Tetragonal HfNb2O4 from first principles

HfNb2O4 was built from TiV2O4 (Fd-3m) by replacing Ti by Hf, then replacing V by Nb.

How was it computed?
Structure relaxed by r2SCAN in a DFT program. Relaxed separately: the hybrid HSE06 and PBEsol.

Computing times, on virtual CPUs of a shared Intel Xeon server
Method | k-points | One run
r2SCAN | 7×7×7 | 74 s on 1 CPU
PBEsol | 7×7×7 | 57 s on 1 CPU
r2SCAN+D3(BJ) | 7×7×7 | 2.6 min on 2 CPUs
HISS | 7×7×7 | 2.2 min on 8 CPUs
HSE06 | 7×7×7 | 2 min on 12 CPUs
PBEsol+DMFT (w2dynamics) | 8×8×8 | not given
One run is the wall time to compute the 14-atom cell from scratch, at fixed geometry with those k-points, plus any analysis of its bands, orbitals and charges, which differs between methods. DMFT's k-points and times are for primitive cells, which can have fewer atoms, and one run covers its bands and all the iterations of its loop.

A machine-learned potential finds that this structure, once disturbed, distorts and gains at least 96 meV per atom. HSE06 tends to make a metal's bands too wide and its moments too large, so a GGA is often nearer to measurement. The density of states is a broadened average over interpolated bands, and can be 20% or more from the value at the Fermi level itself. A review of the runs doubts the volume per atom and bulk modulus from PET-OMat-S, as this method may have relaxed the cell to another structure than the given one.

What does the calculation predict?
Property | Method and value
Formation energy (eV/atom) | r2SCAN gives −2.428, HSE06 gives −2.264, PBEsol gives −2.319
Volume per atom (Å³) | r2SCAN gives 11.09, HSE06 gives 11.00, PBEsol gives 10.88
Bulk modulus (GPa) | PBEsol gives 257
Density of states within 0.4 eV of E_F (states/eV per atom) | r2SCAN gives 0.29, HSE06 gives 0.24, PBEsol gives 0.30

It has no band gap in r2SCAN, and the states at the Fermi level are mainly Nb d. It has none in HISS or HSE06 either. The machine-learned potential PET-OMat-S disagrees on the bulk modulus, giving 187 GPa. Dynamical mean-field theory (PBEsol+DMFT in w2dynamics; U = 3.1 eV and J = 0.48 eV on Nb d; a static U of 8 eV on O p) describes the paramagnet at 600 K. Such results depend on U and J, and some true Mott insulators stay metals. The paramagnet is a Fermi liquid. It has a mass enhancement of 1.2 and no large unscreened d moment.

What is known of its stability?
At 0 K, r2SCAN finds it unstable, with imaginary vibration at the zone centre (down to 233i cm⁻¹).

Where are the atoms?
The crystal is tetragonal (I41/amd). Its primitive cell in extended XYZ format, in Å:
14
Lattice="0 4.7634 4.7634 3.4217 0 4.7634 3.4217 4.7634 0" pbc="T T T"
O 5.461 3.835 3.835
O 3.094 3.31 3.31
O 3.094 6.217 6.217
O 5.461 5.692 5.692
O 1.383 5.692 3.835
O 3.75 6.217 3.31
O 3.75 3.31 6.217
O 1.383 3.835 5.692
Hf 5.132 7.145 7.145
Hf 3.422 4.763 4.763
Nb 0.855 1.191 1.191
Nb 0.855 3.573 3.573
Nb 2.566 3.573 1.191
Nb 2.566 1.191 3.573